Computed properties of SbAs7O12 (P1)

SbAs7O12 was modelled from Bi2O3 (P21/c) by replacing 87.5% of the Bi by Sb in an ordered pattern, then replacing Sb by As, then replacing Bi by Sb.

VASP relaxed the cell in rev-vdW-DF2, with PBE PAW potentials (O, As, Sb), a 520 eV cutoff, Gaussian smearing of 0.02 eV. That geometry also served for the hybrid HSE06+D3(BJ) (VASP).

Computing times, on virtual CPUs of a shared Intel Xeon server
Method | k-points | One run
rev-vdW-DF2 (VASP) | 5×3×3 | 2.9 min on 4 CPUs
r2SCAN+D3(BJ) (VASP) | 5×3×3 | 3.5 min on 4 CPUs
TASK (VASP) | 5×3×3 | 6.5 min on 2 CPUs
DD-r2SCANH (VASP) | 3×2×2 | 5.7 min on 16 CPUs
HSE06+D3(BJ) (VASP) | 3×2×2 | 11 min on 16 CPUs
One run is the wall time to compute the 20-atom cell from scratch, at fixed geometry with those k-points, plus any analysis of its bands, orbitals and charges, which differs between methods. One run of DD-r2SCANH (VASP) leaves out the run for its permittivity. Semilocal runs correct the energies, forces and stresses of HSE06+D3(BJ) (VASP) for a coarse k-mesh, and a single run's time leaves them out.

Spin-orbit coupling is left out of the properties listed below, though the crystal holds Sb. The HSE06+D3(BJ) k-mesh is coarse, which can put its gap about 0.05 eV off.

Property | rev-vdW-DF2 | HSE06+D3(BJ)
Band gap (eV) | 2.67 | 3.77
Formation energy (eV/atom) | −1.287 | n/a
Volume per atom (Å³) | 15.21 | n/a

In rev-vdW-DF2 the gap is nearly direct; the valence edge is mainly O p.

At 0 K, the machine-learned potential SevenNet-0+D3(BJ) finds no imaginary vibration in a supercell of 40 atoms.

The crystal is triclinic (P1). Its primitive cell in POSCAR format:
SbAs7O12
1.0
5.338 0.0077 -1.0783
0.0138 8.1235 -0.0422
-3.9666 -0.0245 7.8188
O As Sb
12 7 1
Direct
0.2919 0.5002 0.0117
0.7816 0.4964 0.0022
0.7285 0.9986 0.501
0.2249 0.0015 0.4974
0.3184 0.6598 0.2971
0.6741 0.4326 0.6606
0.682 0.1505 0.2034
0.3013 0.9163 0.8261
0.1541 0.0856 0.1719
0.768 0.8446 0.7913
0.8607 0.5906 0.3351
0.2362 0.3404 0.6986
0.1034 0.1839 0.3441
0.9131 0.8144 0.6533
0.8948 0.6811 0.1544
0.4618 0.5259 0.7354
0.5134 0.4823 0.2726
0.523 0.0215 0.7626
0.4989 0.9733 0.2364
0.0698 0.3005 0.845